Al2B2N3As (R3m)

Al2B2N3As was built from Al2B2N3P (R3m; itself made from BN by substitution) by replacing P by As.

PBE+D3(BJ): plane-wave DFT (Quantum ESPRESSO), gave the structure

Computing times, on virtual CPUs of a shared server
Method | k-points | One run
PBE+D3(BJ) (Quantum ESPRESSO) | 14×14×14 | 78 s on 8 CPUs
One run is the wall time to compute the 8-atom cell from scratch, at fixed geometry with those k-points, plus any analysis of its bands, orbitals and charges, which differs between methods.

A machine-learned potential finds that this structure, once disturbed, distorts and gains at least 32 meV per atom. The density of states is a broadened average over interpolated bands, and can be 20% or more from the value at the Fermi level itself.

Trigonal, R3m (No. 160, hexagonal axes), with a = 2.754 Å, c = 37.189 Å
B 3a (0, 0, 0.9832), 3a (0, 0, 0.5239)
N 3a (0, 0, 0.6632), 3a (0, 0, 0.2029), 3a (0, 0, 0.9416)
Al 3a (0, 0, 0.7155), 3a (0, 0, 0.2544)
As 3a (0, 0, 0.4653)

Method | Formation energy (eV/atom) | Volume per atom (Å³) | Density of states at E_F (states/eV per atom)
PBE+D3(BJ) | −0.613 | 10.18 | 0.10

It has no band gap in PBE+D3(BJ).